Relaxed structures: InGa4As3Sb2

In InGa4As3Sb2, one Ga atom in 12 (next to 3 As and 1 Sb) was replaced by Ge or Pb. All runs used one cell of 30 atoms, in which the atoms and the lattice relaxed.

Ge substituting for Ga (next to 3 As and 1 Sb) in InGa4As3Sb2 (R3m), 1 in 12, relaxed in r2SCAN:
30
Lattice="6.348 -3.665 0 6.3475 3.6641 0 -2.1159 1.2216 17.1408" pbc="T T T"
Sb 2.116 -1.222 0.889
Sb 6.348 -1.222 0.889
Sb 4.231 2.443 0.882
Ga 2.117 -1.222 3.541
Ga 6.349 -1.223 3.541
Ge 4.232 2.442 3.587
As 4.232 -2.386 4.287
As 2.066 1.193 4.287
As 6.398 1.192 4.286
In 4.232 -2.442 6.942
In 2.114 1.221 6.942
In 6.35 1.22 6.942
As 4.232 0.002 7.87
As 8.465 -0.001 7.872
As 6.346 3.663 7.87
Ga 4.232 0.001 10.33
Ga 8.465 -0.001 10.332
Ga 6.347 3.663 10.33
As 2.116 -1.221 11.058
As 6.347 -1.223 11.058
As 4.233 2.442 11.061
Ga 2.116 -1.22 13.513
Ga 6.346 -1.223 13.513
Ga 4.233 2.442 13.516
Sb 2.115 1.225 14.449
Sb 6.351 1.219 14.449
Sb 10.576 1.22 14.449
Ga 4.241 -2.438 17.094
Ga 2.115 1.21 17.094
Ga 6.338 1.227 17.093

Ge substituting for Ga (next to 3 As and 1 Sb) in InGa4As3Sb2 (R3m), 1 in 12, relaxed in PBEsol (doubtful: it relaxed to a cell whose proportions differ from the given one's by over 8%):
30
Lattice="6.3265 -3.6526 0.0001 6.3255 3.6509 0 -2.1086 1.2174 17.1002" pbc="T T T"
Sb 2.108 -1.217 0.889
Sb 6.326 -1.218 0.889
Sb 4.216 2.435 0.884
Ga 2.111 -1.218 3.532
Ga 6.328 -1.22 3.532
Ge 4.218 2.433 3.577
As 4.217 -2.386 4.277
As 2.066 1.193 4.277
As 6.37 1.191 4.275
In 2.11 1.218 6.924
In 6.326 1.216 6.923
In 10.543 1.214 6.924
As 0 0 7.851
As 4.218 -0.001 7.851
As 8.434 -0.001 7.853
Ga 0 -0.001 10.308
Ga 4.218 0 10.308
Ga 8.435 -0.001 10.311
As 2.109 -1.216 11.03
As 6.325 -1.219 11.03
As 4.218 2.433 11.031
Ga 2.109 -1.215 13.481
Ga 6.324 -1.219 13.481
Ga 4.219 2.433 13.483
Sb 2.108 1.221 14.417
Sb 6.329 1.214 14.417
Sb 10.539 1.214 14.418
Ga 4.226 -2.43 17.052
Ga 2.108 1.207 17.052
Ga 6.316 1.222 17.052

Pb substituting for Ga (next to 3 As and 1 Sb) in InGa4As3Sb2 (R3m), 1 in 12, relaxed in r2SCAN:
30
Lattice="6.3786 -3.6827 -0.0001 6.3788 3.6831 -0.0001 -2.1264 1.2277 17.2753" pbc="T T T"
Sb 4.255 2.454 0.721
Sb 6.379 -1.226 0.875
Sb 8.504 2.454 0.875
Ga 6.378 -1.226 3.546
Ga 8.504 2.455 3.546
Pb 4.252 2.456 3.66
As 4.252 -2.166 4.4
As 1.876 1.083 4.4
As 6.628 1.084 4.401
In 4.253 -2.41 7.044
In 2.087 1.204 7.044
In 6.416 1.206 7.045
As 4.252 0.033 7.964
As 8.534 -0.016 7.958
As 6.35 3.667 7.964
Ga 4.252 0.013 10.427
Ga 8.516 -0.006 10.418
Ga 6.367 3.677 10.427
As 6.382 -1.225 11.136
As 8.505 2.452 11.136
As 4.249 2.457 11.168
Ga 6.385 -1.224 13.596
Ga 8.505 2.448 13.596
Ga 4.246 2.459 13.621
Sb 4.262 -2.445 14.529
Sb 2.123 1.214 14.529
Sb 6.372 1.232 14.529
Ga 4.279 -2.438 17.176
Ga 2.124 1.196 17.176
Ga 6.356 1.241 17.176

Pb substituting for Ga (next to 3 As and 1 Sb) in InGa4As3Sb2 (R3m), 1 in 12, relaxed in PBEsol (doubtful: it relaxed to a cell whose proportions differ from the given one's by over 8%):
30
Lattice="6.3565 -3.6699 -0.0002 6.3569 3.6706 -0.0001 -2.1192 1.2235 17.2299" pbc="T T T"
Sb 4.24 2.446 0.721
Sb 6.357 -1.221 0.875
Sb 8.475 2.446 0.875
Ga 6.356 -1.222 3.534
Ga 8.474 2.447 3.534
Pb 4.238 2.447 3.645
As 4.238 -2.172 4.388
As 1.881 1.086 4.388
As 6.594 1.087 4.39
In 4.238 -2.404 7.024
In 2.083 1.202 7.024
In 6.391 1.204 7.025
As 4.237 0.032 7.943
As 8.503 -0.015 7.936
As 6.329 3.655 7.943
Ga 4.237 0.013 10.404
Ga 8.487 -0.006 10.394
Ga 6.346 3.665 10.404
As 6.359 -1.221 11.104
As 4.235 2.449 11.137
As 8.475 2.444 11.104
Ga 6.363 -1.219 13.56
Ga 8.475 2.44 13.56
Ga 4.231 2.451 13.586
Sb 4.247 -2.436 14.493
Sb 2.115 1.21 14.493
Sb 6.35 1.227 14.493
Ga 4.265 -2.429 17.13
Ga 2.117 1.191 17.13
Ga 6.333 1.238 17.13
